Relaxed structures: MgGa2GeN4

A uniaxial stress strained MgGa2GeN4 along [001]. Positive strain is tensile. Indices refer to the conventional cell of the ordered crystal (I-42m). The atoms and the rest of the lattice relaxed, so that the only stress is the imposed one.

MgGa2GeN4 (I-42m), relaxed in BEEF-vdW (VASP):
{"group": "I-42m", "cell": {"a": 4.63, "c": 8.941}, "sites": [["Ga", "4d", 0, 0.5, 0.25], ["Ge", "2b", 0, 0, 0.5], ["Mg", "2a", 0, 0, 0], ["N", "8i", 0.2328, 0.2328, 0.6251]]}

MgGa2GeN4 (I-42m), -0.5% uniaxial strain along [001], relaxed in HSE06 (our DFT code):
{"group": "I-42m", "cell": {"a": 4.58, "c": 8.765}, "sites": [["Ga", "4d", 0, 0.5, 0.25], ["Ge", "2b", 0, 0, 0.5], ["Mg", "2a", 0, 0, 0], ["N", "8i", 0.2314, 0.2314, 0.6258]]}

MgGa2GeN4 (I-42m), -0.5% uniaxial strain along [001], relaxed in PBEsol (VASP):
{"group": "I-42m", "cell": {"a": 4.586, "c": 8.766}, "sites": [["Ga", "4d", 0, 0.5, 0.25], ["Ge", "2b", 0, 0, 0.5], ["Mg", "2a", 0, 0, 0], ["N", "8i", 0.2321, 0.2321, 0.6261]]}

MgGa2GeN4 (I-42m), -0.5% uniaxial strain along [001], relaxed in r2SCAN (our DFT code):
{"group": "I-42m", "cell": {"a": 4.583, "c": 8.77}, "sites": [["Ga", "4d", 0, 0.5, 0.25], ["Ge", "2b", 0, 0, 0.5], ["Mg", "2a", 0, 0, 0], ["N", "8i", 0.2319, 0.2319, 0.6258]]}

MgGa2GeN4 (I-42m), -0.5% uniaxial strain along [001], relaxed in BEEF-vdW (VASP):
{"group": "I-42m", "cell": {"a": 4.639, "c": 8.897}, "sites": [["Ga", "4d", 0, 0.5, 0.25], ["Ge", "2b", 0, 0, 0.5], ["Mg", "2a", 0, 0, 0], ["N", "8i", 0.2328, 0.2328, 0.6251]]}

MgGa2GeN4 (I-42m), -1% uniaxial strain along [001], relaxed in HSE06 (our DFT code):
{"group": "I-42m", "cell": {"a": 4.589, "c": 8.72}, "sites": [["Ga", "4d", 0, 0.5, 0.25], ["Ge", "2b", 0, 0, 0.5], ["Mg", "2a", 0, 0, 0], ["N", "8i", 0.2314, 0.2314, 0.6258]]}

MgGa2GeN4 (I-42m), -1% uniaxial strain along [001], relaxed in PBEsol (VASP):
{"group": "I-42m", "cell": {"a": 4.595, "c": 8.722}, "sites": [["Ga", "4d", 0, 0.5, 0.25], ["Ge", "2b", 0, 0, 0.5], ["Mg", "2a", 0, 0, 0], ["N", "8i", 0.232, 0.232, 0.6261]]}

MgGa2GeN4 (I-42m), -1% uniaxial strain along [001], relaxed in r2SCAN (our DFT code):
{"group": "I-42m", "cell": {"a": 4.591, "c": 8.726}, "sites": [["Ga", "4d", 0, 0.5, 0.25], ["Ge", "2b", 0, 0, 0.5], ["Mg", "2a", 0, 0, 0], ["N", "8i", 0.2319, 0.2319, 0.6258]]}

MgGa2GeN4 (I-42m), -1% uniaxial strain along [001], relaxed in BEEF-vdW (VASP):
{"group": "I-42m", "cell": {"a": 4.647, "c": 8.852}, "sites": [["Ga", "4d", 0, 0.5, 0.25], ["Ge", "2b", 0, 0, 0.5], ["Mg", "2a", 0, 0, 0], ["N", "8i", 0.2328, 0.2328, 0.6251]]}

MgGa2GeN4 (I-42m), -1.5% uniaxial strain along [001], relaxed in HSE06 (our DFT code):
{"group": "I-42m", "cell": {"a": 4.598, "c": 8.676}, "sites": [["Ga", "4d", 0, 0.5, 0.25], ["Ge", "2b", 0, 0, 0.5], ["Mg", "2a", 0, 0, 0], ["N", "8i", 0.2314, 0.2314, 0.6258]]}

MgGa2GeN4 (I-42m), -1.5% uniaxial strain along [001], relaxed in PBEsol (VASP):
{"group": "I-42m", "cell": {"a": 4.604, "c": 8.678}, "sites": [["Ga", "4d", 0, 0.5, 0.25], ["Ge", "2b", 0, 0, 0.5], ["Mg", "2a", 0, 0, 0], ["N", "8i", 0.232, 0.232, 0.6261]]}

MgGa2GeN4 (I-42m), -1.5% uniaxial strain along [001], relaxed in r2SCAN (our DFT code):
{"group": "I-42m", "cell": {"a": 4.6, "c": 8.682}, "sites": [["Ga", "4d", 0, 0.5, 0.25], ["Ge", "2b", 0, 0, 0.5], ["Mg", "2a", 0, 0, 0], ["N", "8i", 0.2318, 0.2318, 0.6258]]}

MgGa2GeN4 (I-42m), -1.5% uniaxial strain along [001], relaxed in BEEF-vdW (VASP):
{"group": "I-42m", "cell": {"a": 4.655, "c": 8.808}, "sites": [["Ga", "4d", 0, 0.5, 0.25], ["Ge", "2b", 0, 0, 0.5], ["Mg", "2a", 0, 0, 0], ["N", "8i", 0.2327, 0.2327, 0.6251]]}

MgGa2GeN4 (I-42m), -1.5% uniaxial strain along [001], other dimensions held, relaxed in HSE06 (our DFT code):
{"group": "I-42m", "cell": {"a": 4.572, "c": 8.676}, "sites": [["Ga", "4d", 0, 0.5, 0.25], ["Ge", "2b", 0, 0, 0.5], ["Mg", "2a", 0, 0, 0], ["N", "8i", 0.2317, 0.2317, 0.6257]]}

MgGa2GeN4 (I-42m), -1.5% uniaxial strain along [001], other dimensions held, relaxed in PBEsol (VASP):
{"group": "I-42m", "cell": {"a": 4.578, "c": 8.678}, "sites": [["Ga", "4d", 0, 0.5, 0.25], ["Ge", "2b", 0, 0, 0.5], ["Mg", "2a", 0, 0, 0], ["N", "8i", 0.2323, 0.2323, 0.626]]}

MgGa2GeN4 (I-42m), -1.5% uniaxial strain along [001], other dimensions held, relaxed in r2SCAN (our DFT code):
{"group": "I-42m", "cell": {"a": 4.574, "c": 8.682}, "sites": [["Ga", "4d", 0, 0.5, 0.25], ["Ge", "2b", 0, 0, 0.5], ["Mg", "2a", 0, 0, 0], ["N", "8i", 0.2322, 0.2322, 0.6258]]}

MgGa2GeN4 (I-42m), -1.5% uniaxial strain along [001], other dimensions held, relaxed in BEEF-vdW (VASP):
{"group": "I-42m", "cell": {"a": 4.63, "c": 8.808}, "sites": [["Ga", "4d", 0, 0.5, 0.25], ["Ge", "2b", 0, 0, 0.5], ["Mg", "2a", 0, 0, 0], ["N", "8i", 0.233, 0.233, 0.6251]]}
